Relaxed structures: Ir2Bi5O12

Shear strain was applied to Ir2Bi5O12 between [001] and [010]. The strain is the decrease of the right angle between them, in hundredths of a radian. Indices refer to the conventional cell of the ordered crystal (C2/m). Only the atoms relaxed in the strained cells.

Ir2Bi5O12 (C2/m), +0.75% shear strain between [001] and [010], relaxed in r2SCAN (VASP):
{"group": "P-1", "cell": {"a": 6.16, "b": 7.047, "c": 7.364, "alpha": 104.82, "beta": 90.43, "gamma": 115.79}, "sites": [["Bi", "1a", 0, 0, 0], ["Bi", "2i", 0.302, 0.6049, 0.1429], ["Bi", "2i", 0.3041, 0.6073, 0.6636], ["Ir", "2i", 0.2478, 0, 0.4997], ["O", "2i", 0, 0.0033, 0.3275], ["O", "2i", 0.0934, 0.6929, 0.9181], ["O", "2i", 0.1023, 0.6751, 0.4152], ["O", "2i", 0.4006, 0.3068, 0.0812], ["O", "2i", 0.4271, 0.3251, 0.5831], ["O", "2i", 0.4984, 0.994, 0.6767]]}

Ir2Bi5O12 (C2/m), +0.75% shear strain between [001] and [010], relaxed in PBEsol (VASP):
{"group": "P-1", "cell": {"a": 6.157, "b": 7.026, "c": 7.324, "alpha": 104.78, "beta": 90.43, "gamma": 115.86}, "sites": [["Bi", "1a", 0, 0, 0], ["Bi", "2i", 0.302, 0.6046, 0.1418], ["Bi", "2i", 0.3035, 0.6064, 0.6633], ["Ir", "2i", 0.2482, 0, 0.4998], ["O", "2i", 0.0005, 0.9978, 0.671], ["O", "2i", 0.0943, 0.6948, 0.919], ["O", "2i", 0.1032, 0.6755, 0.4164], ["O", "2i", 0.3996, 0.305, 0.0798], ["O", "2i", 0.4277, 0.3247, 0.582], ["O", "2i", 0.4989, 0.995, 0.6758]]}

Ir2Bi5O12 (C2/m), +1.5% shear strain between [001] and [010], relaxed in r2SCAN (VASP):
{"group": "P-1", "cell": {"a": 6.16, "b": 7.041, "c": 7.365, "alpha": 104.63, "beta": 90.86, "gamma": 115.69}, "sites": [["Bi", "1a", 0, 0, 0], ["Bi", "2i", 0.3016, 0.6049, 0.1429], ["Bi", "2i", 0.3045, 0.6073, 0.6636], ["Ir", "2i", 0.2478, 0, 0.4995], ["O", "2i", 0.0016, 0.9968, 0.6724], ["O", "2i", 0.0931, 0.6929, 0.9178], ["O", "2i", 0.1025, 0.6752, 0.4144], ["O", "2i", 0.4006, 0.3066, 0.0807], ["O", "2i", 0.4272, 0.3252, 0.5821], ["O", "2i", 0.4997, 0.9941, 0.6767]]}

Ir2Bi5O12 (C2/m), +1.5% shear strain between [001] and [010], relaxed in PBEsol (VASP):
{"group": "P-1", "cell": {"a": 6.157, "b": 7.02, "c": 7.324, "alpha": 104.6, "beta": 90.86, "gamma": 115.76}, "sites": [["Bi", "1a", 0, 0, 0], ["Bi", "2i", 0.3018, 0.6047, 0.1417], ["Bi", "2i", 0.3038, 0.6063, 0.6632], ["Ir", "2i", 0.2482, 0.0001, 0.4996], ["O", "2i", 0.002, 0.9979, 0.671], ["O", "2i", 0.0941, 0.6946, 0.9186], ["O", "2i", 0.1033, 0.6756, 0.4157], ["O", "2i", 0.3997, 0.3049, 0.0791], ["O", "2i", 0.4277, 0.3248, 0.5811], ["O", "2i", 0.4997, 0.005, 0.3242]]}

Ir2Bi5O12 (C2/m), +2.25% shear strain between [001] and [010], relaxed in r2SCAN (VASP):
{"group": "P-1", "cell": {"a": 6.16, "b": 7.035, "c": 7.365, "alpha": 104.45, "beta": 91.29, "gamma": 115.59}, "sites": [["Bi", "1a", 0, 0, 0], ["Bi", "2i", 0.3012, 0.6049, 0.1429], ["Bi", "2i", 0.3049, 0.6073, 0.6635], ["Ir", "2i", 0.2478, 0.0001, 0.4992], ["O", "2i", 0.0032, 0.9968, 0.6725], ["O", "2i", 0.0928, 0.6927, 0.9174], ["O", "2i", 0.1026, 0.6753, 0.4136], ["O", "2i", 0.4006, 0.3065, 0.0804], ["O", "2i", 0.4271, 0.3253, 0.5812], ["O", "2i", 0.4989, 0.0059, 0.3233]]}

Ir2Bi5O12 (C2/m), +2.25% shear strain between [001] and [010], relaxed in PBEsol (VASP):
{"group": "P-1", "cell": {"a": 6.157, "b": 7.014, "c": 7.324, "alpha": 104.42, "beta": 91.29, "gamma": 115.66}, "sites": [["Bi", "1a", 0, 0, 0], ["Bi", "2i", 0.3015, 0.6047, 0.1416], ["Bi", "2i", 0.3041, 0.6063, 0.6632], ["Ir", "2i", 0.2482, 0.0001, 0.4994], ["O", "2i", 0.0036, 0.9979, 0.671], ["O", "2i", 0.0937, 0.6944, 0.918], ["O", "2i", 0.1034, 0.6757, 0.4149], ["O", "2i", 0.3997, 0.3049, 0.0785], ["O", "2i", 0.4276, 0.3249, 0.5803], ["O", "2i", 0.4983, 0.005, 0.3242]]}
